Relaxed structures: Rh3CuAl2

One point defect at a time was put into Rh3CuAl2: Al vacancy; Rh vacancy (14-fold site). The perfect cell has 24 atoms. Its lattice was held, and the atoms relaxed.

Rh3CuAl2 (P4/mmm), relaxed in r2SCAN+rVV10:
{"group": "P4/mmm", "cell": {"a": 2.96, "c": 8.848}, "sites": [["Al", "2h", 0.5, 0.5, 0.1728], ["Cu", "1d", 0.5, 0.5, 0.5], ["Rh", "1a", 0, 0, 0], ["Rh", "2g", 0, 0, 0.3303]]}

A neutral Al vacancy in Rh3CuAl2 (P4/mmm), 24-atom cell, relaxed in r2SCAN:
{"group": "I4mm", "cell": {"a": 5.935, "c": 17.754}, "sites": [["Al", "2a", 0, 0, 0.167], ["Al", "2a", 0, 0, 0.339], ["Al", "2a", 0, 0, 0.6682], ["Al", "4b", 0, 0.5, 0.1653], ["Al", "4b", 0, 0.5, 0.3349], ["Cu", "2a", 0, 0, 0.003], ["Cu", "2a", 0, 0, 0.4928], ["Cu", "4b", 0, 0.5, 0.4984], ["Rh", "8c", 0.2388, 0.2388, 0.9124], ["Rh", "8c", 0.2464, 0.2464, 0.5855], ["Rh", "8c", 0.2495, 0.2495, 0.7511]]}

A neutral Al vacancy in Rh3CuAl2 (P4/mmm), 24-atom cell, relaxed in PBEsol:
{"group": "I4mm", "cell": {"a": 5.926, "c": 17.664}, "sites": [["Al", "2a", 0, 0, 0.1689], ["Al", "2a", 0, 0, 0.6661], ["Al", "2a", 0, 0, 0.8396], ["Al", "4b", 0, 0.5, 0.1651], ["Al", "4b", 0, 0.5, 0.335], ["Cu", "2a", 0, 0, 0.5039], ["Cu", "2a", 0, 0, 0.992], ["Cu", "4b", 0, 0.5, 0.4984], ["Rh", "8c", 0.2375, 0.2375, 0.4131], ["Rh", "8c", 0.2451, 0.2451, 0.0847], ["Rh", "8c", 0.2498, 0.2498, 0.2512]]}

A neutral Al vacancy in Rh3CuAl2 (P4/mmm), 24-atom cell, relaxed in r2SCAN+rVV10:
{"group": "I4mm", "cell": {"a": 5.92, "c": 17.695}, "sites": [["Al", "2a", 0, 0, 0.1685], ["Al", "2a", 0, 0, 0.6666], ["Al", "2a", 0, 0, 0.8394], ["Al", "4b", 0, 0.5, 0.1652], ["Al", "4b", 0, 0.5, 0.3349], ["Cu", "2a", 0, 0, 0.5036], ["Cu", "2a", 0, 0, 0.9922], ["Cu", "4b", 0, 0.5, 0.4984], ["Rh", "8c", 0.2378, 0.2378, 0.4126], ["Rh", "8c", 0.2458, 0.2458, 0.0853], ["Rh", "8c", 0.2496, 0.2496, 0.2512]]}

A neutral Rh vacancy (14-fold site) in Rh3CuAl2 (P4/mmm), 24-atom cell, relaxed in r2SCAN:
{"group": "I4/mmm", "cell": {"a": 5.935, "c": 17.754}, "sites": [["Al", "16m", 0.2493, 0.2493, 0.0865], ["Cu", "8f", 0.25, 0.25, 0.25], ["Rh", "2b", 0, 0, 0.5], ["Rh", "4c", 0, 0.5, 0], ["Rh", "4e", 0, 0, 0.1638], ["Rh", "4e", 0, 0, 0.3354], ["Rh", "8g", 0, 0.5, 0.1634]]}

A neutral Rh vacancy (14-fold site) in Rh3CuAl2 (P4/mmm), 24-atom cell, relaxed in PBEsol:
{"group": "I4/mmm", "cell": {"a": 5.926, "c": 17.664}, "sites": [["Al", "16m", 0.2488, 0.2488, 0.0865], ["Cu", "8f", 0.25, 0.25, 0.25], ["Rh", "2b", 0, 0, 0.5], ["Rh", "4c", 0, 0.5, 0], ["Rh", "4e", 0, 0, 0.1648], ["Rh", "4e", 0, 0, 0.335], ["Rh", "8g", 0, 0.5, 0.1639]]}

A neutral Rh vacancy (14-fold site) in Rh3CuAl2 (P4/mmm), 24-atom cell, relaxed in r2SCAN+rVV10:
{"group": "I4/mmm", "cell": {"a": 5.92, "c": 17.695}, "sites": [["Al", "16m", 0.249, 0.249, 0.0864], ["Cu", "8f", 0.25, 0.25, 0.25], ["Rh", "2b", 0, 0, 0.5], ["Rh", "4c", 0, 0.5, 0], ["Rh", "4e", 0, 0, 0.1641], ["Rh", "4e", 0, 0, 0.3354], ["Rh", "8g", 0, 0.5, 0.1636]]}
